Relaxed structures: Ba4AgAuO6

Hydrostatic pressure was applied to Ba4AgAuO6. The atoms and the lattice relaxed at each pressure.

Ba4AgAuO6 (Cmcm), relaxed in r2SCAN (VASP):
{"group": "Cmcm", "cell": {"a": 13.26, "b": 5.806, "c": 11.428}, "sites": [["Ag", "4c", 0, 0.4048, 0.25], ["Au", "4a", 0, 0, 0], ["Ba", "8e", 0.1465, 0.5, 0], ["Ba", "8g", 0.1458, 0.0665, 0.75], ["O", "8e", 0.1542, 0, 0], ["O", "8f", 0, 0.2708, 0.6093], ["O", "8g", 0.1598, 0.4018, 0.25]]}

Ba4AgAuO6 (Cmcm), relaxed in PBEsol (VASP):
{"group": "Cmcm", "cell": {"a": 13.104, "b": 5.757, "c": 11.308}, "sites": [["Ag", "4c", 0, 0.4029, 0.25], ["Au", "4a", 0, 0, 0], ["Ba", "8e", 0.1465, 0.5, 0], ["Ba", "8g", 0.1459, 0.0664, 0.75], ["O", "8e", 0.1551, 0, 0], ["O", "8f", 0, 0.2719, 0.6101], ["O", "8g", 0.1596, 0.4006, 0.25]]}

Ba4AgAuO6 (Cmcm), at 5 GPa, relaxed in r2SCAN (VASP):
{"group": "Cmcm", "cell": {"a": 13.164, "b": 5.672, "c": 11.124}, "sites": [["Ag", "4c", 0, 0.3949, 0.25], ["Au", "4a", 0, 0, 0], ["Ba", "8e", 0.1475, 0.5, 0], ["Ba", "8g", 0.1463, 0.0725, 0.75], ["O", "8e", 0.1545, 0, 0], ["O", "8f", 0, 0.2772, 0.6107], ["O", "8g", 0.1601, 0.398, 0.25]]}

Ba4AgAuO6 (Cmcm), at 5 GPa, relaxed in PBEsol (VASP):
{"group": "Cmcm", "cell": {"a": 13.016, "b": 5.623, "c": 11.006}, "sites": [["Ag", "4c", 0, 0.3926, 0.25], ["Au", "4a", 0, 0, 0], ["Ba", "8e", 0.1475, 0.5, 0], ["Ba", "8g", 0.1463, 0.0727, 0.75], ["O", "8e", 0.1553, 0, 0], ["O", "8f", 0, 0.2785, 0.6115], ["O", "8g", 0.1599, 0.3967, 0.25]]}

Ba4AgAuO6 (Cmcm), at 10 GPa, relaxed in r2SCAN (VASP):
{"group": "Cmcm", "cell": {"a": 13.076, "b": 5.569, "c": 10.887}, "sites": [["Ag", "4c", 0, 0.3851, 0.25], ["Au", "4a", 0, 0, 0], ["Ba", "8e", 0.1485, 0.5, 0], ["Ba", "8g", 0.1468, 0.0785, 0.75], ["O", "8e", 0.1547, 0, 0], ["O", "8f", 0, 0.2827, 0.6116], ["O", "8g", 0.1603, 0.3933, 0.25]]}

Ba4AgAuO6 (Cmcm), at 10 GPa, relaxed in PBEsol (VASP):
{"group": "Cmcm", "cell": {"a": 12.939, "b": 5.521, "c": 10.77}, "sites": [["Ag", "4c", 0, 0.3825, 0.25], ["Au", "4a", 0, 0, 0], ["Ba", "8e", 0.1485, 0.5, 0], ["Ba", "8g", 0.1469, 0.0792, 0.75], ["O", "8e", 0.1555, 0, 0], ["O", "8f", 0, 0.2843, 0.6124], ["O", "8g", 0.1601, 0.3916, 0.25]]}

Ba4AgAuO6 (Cmcm), at 15 GPa, relaxed in r2SCAN (VASP):
{"group": "Cmcm", "cell": {"a": 13.0, "b": 5.486, "c": 10.691}, "sites": [["Ag", "4c", 0, 0.3761, 0.25], ["Au", "4a", 0, 0, 0], ["Ba", "8e", 0.1493, 0.5, 0], ["Ba", "8g", 0.1473, 0.0843, 0.75], ["O", "8e", 0.1549, 0, 0], ["O", "8f", 0, 0.2875, 0.6122], ["O", "8g", 0.1604, 0.3882, 0.25]]}

Ba4AgAuO6 (Cmcm), at 15 GPa, relaxed in PBEsol (VASP):
{"group": "Cmcm", "cell": {"a": 12.871, "b": 5.438, "c": 10.573}, "sites": [["Ag", "4c", 0, 0.3731, 0.25], ["Au", "4a", 0, 0, 0], ["Ba", "8e", 0.1492, 0.5, 0], ["Ba", "8g", 0.1475, 0.0855, 0.75], ["O", "8e", 0.1557, 0, 0], ["O", "8f", 0, 0.2892, 0.613], ["O", "8g", 0.1602, 0.3862, 0.25]]}

Ba4AgAuO6 (Cmcm), at 20 GPa, relaxed in r2SCAN (VASP):
{"group": "Cmcm", "cell": {"a": 12.932, "b": 5.416, "c": 10.521}, "sites": [["Ag", "4c", 0, 0.3678, 0.25], ["Au", "4a", 0, 0, 0], ["Ba", "8e", 0.15, 0.5, 0], ["Ba", "8g", 0.1478, 0.0899, 0.75], ["O", "8e", 0.155, 0, 0], ["O", "8f", 0, 0.2918, 0.6127], ["O", "8g", 0.1605, 0.383, 0.25]]}

Ba4AgAuO6 (Cmcm), at 20 GPa, relaxed in PBEsol (VASP):
{"group": "Cmcm", "cell": {"a": 12.811, "b": 5.37, "c": 10.401}, "sites": [["Ag", "4c", 0, 0.3643, 0.25], ["Au", "4a", 0, 0, 0], ["Ba", "8e", 0.1499, 0.5, 0], ["Ba", "8g", 0.1481, 0.0916, 0.75], ["O", "8e", 0.1558, 0, 0], ["O", "8f", 0, 0.2937, 0.6135], ["O", "8g", 0.1602, 0.3805, 0.25]]}
